Relaxed structures: Fe2CoNi

In Fe2CoNi, every Co atom was replaced by Mn or Pd. Each began in the structure of Fe2CoNi, and the atoms and the lattice relaxed within its symmetry.

Fe2MnNi (P4/mmm), spin-polarized, relaxed in PBEsol (VASP) (doubtful):
{"group": "P4/mmm", "cell": {"a": 2.451, "c": 21.046}, "sites": [["Fe", "2g", 0, 0, 0.0844], ["Fe", "2g", 0, 0, 0.2532], ["Fe", "2g", 0, 0, 0.4174], ["Mn", "1d", 0.5, 0.5, 0.5], ["Mn", "2h", 0.5, 0.5, 0.3366], ["Ni", "1c", 0.5, 0.5, 0], ["Ni", "2h", 0.5, 0.5, 0.1691]]}

Fe2PdNi (P4/mmm), spin-polarized, unstable to distortion according to a learned potential, relaxed in PBEsol (VASP):
{"group": "P4/mmm", "cell": {"a": 3.035, "c": 15.97}, "sites": [["Fe", "2g", 0, 0, 0.0774], ["Fe", "2g", 0, 0, 0.228], ["Fe", "2g", 0, 0, 0.4098], ["Ni", "1c", 0.5, 0.5, 0], ["Ni", "2h", 0.5, 0.5, 0.1549], ["Pd", "1d", 0.5, 0.5, 0.5], ["Pd", "2h", 0.5, 0.5, 0.3203]]}

Fe2PdNi (P4/mmm), held on the lattice of Fe2CoNi, spin-polarized, relaxed in PBEsol (VASP):
{"group": "P4/mmm", "cell": {"a": 2.885, "c": 15.837}, "sites": [["Fe", "2g", 0, 0, 0.0762], ["Fe", "2g", 0, 0, 0.2255], ["Fe", "2g", 0, 0, 0.4084], ["Ni", "1c", 0.5, 0.5, 0], ["Ni", "2h", 0.5, 0.5, 0.1529], ["Pd", "1d", 0.5, 0.5, 0.5], ["Pd", "2h", 0.5, 0.5, 0.3175]]}
